Relaxed structures: Zn4SnSiO8

In Zn4SnSiO8, one O atom in 32 (1-fold site) was replaced by H, N or P. All runs used one cell of 56 atoms, in which the atoms and the lattice relaxed.

H substituting for O (1-fold site) in Zn4SnSiO8 (F-43m), 1 in 32, relaxed in r2SCAN:
{"group": "R3m", "cell": {"a": 11.879, "c": 14.823}, "sites": [["H", "3a", 0, 0, 0.3318], ["O", "3a", 0, 0, 0.8666], ["O", "9b", 0.0063, 0.5031, 0.8696], ["O", "9b", 0.0895, 0.1791, 0.5487], ["O", "9b", 0.0898, 0.1796, 0.042], ["O", "9b", 0.1561, 0.078, 0.2013], ["O", "9b", 0.1568, 0.0784, 0.7139], ["O", "9b", 0.167, 0.3341, 0.6978], ["O", "18c", 0.0885, 0.4093, 0.5461], ["O", "18c", 0.0975, 0.4185, 0.0471], ["Si", "3a", 0, 0, 0.2309], ["Si", "9b", 0.1675, 0.3349, 0.5847], ["Sn", "3a", 0, 0, 0.9981], ["Sn", "9b", 0.0018, 0.5009, 0.0017], ["Zn", "3a", 0, 0, 0.6301], ["Zn", "9b", 0.0838, 0.1677, 0.794], ["Zn", "9b", 0.1683, 0.3367, 0.9582], ["Zn", "9b", 0.1708, 0.0854, 0.4716], ["Zn", "18c", 0.0823, 0.4155, 0.7889]]}

H substituting for O (1-fold site) in Zn4SnSiO8 (F-43m), 1 in 32, relaxed in PBEsol:
{"group": "R3m", "cell": {"a": 11.881, "c": 14.817}, "sites": [["H", "3a", 0, 0, 0.3335], ["O", "3a", 0, 0, 0.8661], ["O", "9b", 0.0074, 0.5037, 0.8695], ["O", "9b", 0.0887, 0.1774, 0.5478], ["O", "9b", 0.0903, 0.1806, 0.0419], ["O", "9b", 0.1561, 0.0781, 0.7141], ["O", "9b", 0.157, 0.0785, 0.2013], ["O", "9b", 0.1667, 0.3335, 0.698], ["O", "18c", 0.0878, 0.409, 0.5456], ["O", "18c", 0.0984, 0.4185, 0.0474], ["Si", "3a", 0, 0, 0.2311], ["Si", "9b", 0.1672, 0.3345, 0.5843], ["Sn", "3a", 0, 0, 0.9983], ["Sn", "9b", 0.002, 0.501, 0.0021], ["Zn", "3a", 0, 0, 0.6303], ["Zn", "9b", 0.084, 0.1681, 0.7942], ["Zn", "9b", 0.1686, 0.3372, 0.9578], ["Zn", "9b", 0.172, 0.086, 0.4724], ["Zn", "18c", 0.0825, 0.4153, 0.7887]]}

N substituting for O (1-fold site) in Zn4SnSiO8 (F-43m), 1 in 32, spin-polarized, relaxed in r2SCAN:
{"group": "R3m", "cell": {"a": 11.895, "c": 14.578}, "sites": [["N", "3a", 0, 0, 0.3727], ["O", "3a", 0, 0, 0.8673], ["O", "9b", 0.0889, 0.1778, 0.0453], ["O", "9b", 0.0908, 0.1816, 0.5472], ["O", "9b", 0.1537, 0.0769, 0.2117], ["O", "9b", 0.1551, 0.0775, 0.7116], ["O", "9b", 0.1676, 0.3352, 0.6996], ["O", "9b", 0.1686, 0.3372, 0.1978], ["O", "18c", 0.0874, 0.4103, 0.0433], ["O", "18c", 0.0902, 0.4111, 0.5454], ["Si", "3a", 0, 0, 0.2506], ["Si", "9b", 0.1672, 0.3344, 0.5842], ["Sn", "3a", 0, 0, 0.0007], ["Sn", "9b", 0.1675, 0.3351, 0.3315], ["Zn", "3a", 0, 0, 0.6237], ["Zn", "9b", 0.0013, 0.5007, 0.6244], ["Zn", "9b", 0.0835, 0.167, 0.7921], ["Zn", "9b", 0.1629, 0.0814, 0.4554], ["Zn", "18c", 0.0832, 0.4157, 0.7918]]}

N substituting for O (1-fold site) in Zn4SnSiO8 (F-43m), 1 in 32, spin-polarized, relaxed in PBEsol:
{"group": "R3m", "cell": {"a": 11.893, "c": 14.57}, "sites": [["N", "3a", 0, 0, 0.3739], ["O", "3a", 0, 0, 0.867], ["O", "9b", 0.0892, 0.1785, 0.0456], ["O", "9b", 0.0906, 0.1811, 0.5472], ["O", "9b", 0.1543, 0.0772, 0.7117], ["O", "9b", 0.1544, 0.0772, 0.2119], ["O", "9b", 0.1677, 0.3354, 0.7004], ["O", "9b", 0.169, 0.338, 0.1969], ["O", "18c", 0.0872, 0.4097, 0.0432], ["O", "18c", 0.0899, 0.4116, 0.5453], ["Si", "3a", 0, 0, 0.2517], ["Si", "9b", 0.1673, 0.3345, 0.5842], ["Sn", "3a", 0, 0, 0.0008], ["Sn", "9b", 0.1677, 0.3354, 0.3312], ["Zn", "3a", 0, 0, 0.623], ["Zn", "9b", 0.0015, 0.5007, 0.6241], ["Zn", "9b", 0.0837, 0.1673, 0.7922], ["Zn", "9b", 0.162, 0.081, 0.4546], ["Zn", "18c", 0.0835, 0.4155, 0.792]]}

P substituting for O (1-fold site) in Zn4SnSiO8 (F-43m), 1 in 32, spin-polarized, relaxed in r2SCAN:
{"group": "R3m", "cell": {"a": 11.95, "c": 14.814}, "sites": [["O", "3a", 0, 0, 0.8635], ["O", "9b", 0.0063, 0.5031, 0.8694], ["O", "9b", 0.0878, 0.1757, 0.0426], ["O", "9b", 0.0923, 0.1846, 0.5508], ["O", "9b", 0.1556, 0.0778, 0.1994], ["O", "9b", 0.157, 0.0785, 0.7112], ["O", "9b", 0.168, 0.3361, 0.6992], ["O", "18c", 0.0858, 0.4058, 0.0443], ["O", "18c", 0.0914, 0.4127, 0.5461], ["P", "3a", 0, 0, 0.3754], ["Si", "3a", 0, 0, 0.2278], ["Si", "9b", 0.1686, 0.3372, 0.5856], ["Sn", "3a", 0, 0, 0.9948], ["Sn", "9b", 0.0027, 0.5013, 0.0021], ["Zn", "3a", 0, 0, 0.6261], ["Zn", "9b", 0.0043, 0.5021, 0.6246], ["Zn", "9b", 0.0837, 0.1674, 0.7905], ["Zn", "9b", 0.1767, 0.0884, 0.4692], ["Zn", "18c", 0.0857, 0.4167, 0.7894]]}

P substituting for O (1-fold site) in Zn4SnSiO8 (F-43m), 1 in 32, spin-polarized, relaxed in PBEsol:
{"group": "R3m", "cell": {"a": 11.942, "c": 14.818}, "sites": [["O", "3a", 0, 0, 0.8631], ["O", "9b", 0.0064, 0.5032, 0.8688], ["O", "9b", 0.0882, 0.1764, 0.0429], ["O", "9b", 0.0919, 0.1837, 0.5505], ["O", "9b", 0.1565, 0.0783, 0.7113], ["O", "9b", 0.1567, 0.0784, 0.1996], ["O", "9b", 0.168, 0.336, 0.6997], ["O", "18c", 0.0867, 0.4059, 0.0445], ["O", "18c", 0.0909, 0.413, 0.5459], ["P", "3a", 0, 0, 0.3757], ["Si", "3a", 0, 0, 0.2278], ["Si", "9b", 0.1686, 0.3372, 0.5856], ["Sn", "3a", 0, 0, 0.9949], ["Sn", "9b", 0.003, 0.5015, 0.002], ["Zn", "3a", 0, 0, 0.6258], ["Zn", "9b", 0.004, 0.502, 0.6243], ["Zn", "9b", 0.0839, 0.1678, 0.7906], ["Zn", "9b", 0.1763, 0.0881, 0.4695], ["Zn", "18c", 0.0857, 0.4164, 0.7894]]}
